Crystal record: Cu2C (Fm-3m)

Cu2C was modelled from Mg2C (Fm-3m) by replacing Mg by Cu.

Our DFT code relaxed the cell in r2SCAN, with our DFT code's soft PAW datasets, plane waves to 500 eV, Gaussian smearing of 0.1 eV. That geometry also served for RPA@r2SCAN (VASP). A copy was also relaxed with the hybrid HSE06 (our DFT code) and PBEsol (Quantum ESPRESSO).

Computing times, on virtual CPUs of a shared AMD EPYC server
Method | k-points | One run
r2SCAN (our DFT code) | 11×11×11 | 4.7 s on 1 CPU
r2SCAN (VASP) | 11×11×11 | not given
PBEsol (Quantum ESPRESSO) | 11×11×11 | not given
TASK (VASP) | 11×11×11 | not given
MS2 (GPAW) | 11×11×11 | not given
HSE06 (our DFT code) | 10×10×10 | 70 s on 2 CPUs
RPA@r2SCAN (VASP) | n/a | not given
One run is the wall time to compute the 3-atom cell from scratch, at fixed geometry with those k-points, plus any analysis of its bands, orbitals and charges, which differs between methods. The RPA's time for a cell covers about twenty starts of its program, on the primitive cell and several k-meshes, which count as one run.

The formation energy's elemental references include diamond-cubic C. The RPA's numerical error is about 5 meV per atom in a crystal with a clear gap and 15 in one without, or at times three times that, so it doesn't resolve smaller differences. HSE06 tends to make a metal's bands too wide and its moments too large, so a GGA is often nearer to measurement. The density of states is a broadened average over interpolated bands, and can be 20% or more from the value at the Fermi level itself.

The crystal is cubic (Fm-3m). Its primitive cell in fractional coordinates:
a, b, c = 3.49, 3.49, 3.49 Å; α, β, γ = 60°, 60°, 60°
C 0 0 0
Cu 0.25 0.25 0.25
Cu 0.75 0.75 0.75

At 0 K, r2SCAN finds no imaginary vibration at the zone centre. In r2SCAN it is unstable against its elements.

Property | r2SCAN | HSE06 | PBEsol | RPA@r2SCAN
Formation energy (eV/atom) | 0.863 | 1.077 | 0.883 | 0.922
Volume per atom (Å³) | 10.02 | 10.14 | 9.87 | n/a
Bulk modulus (GPa) | n/a | 180 | 206 | n/a
Density of states at E_F (states/eV per atom) | 0.48 | 0.38 | 0.50 | n/a
Shear modulus (GPa) | n/a | n/a | 74 | n/a
Debye temperature from elasticity (K) | n/a | n/a | 481 | n/a
Highest phonon at Γ (cm⁻¹) | 345 | 345 | 354 | n/a

It has no band gap in r2SCAN, and the states at the Fermi level are mainly Cu d and C p. It has none in HSE06 either.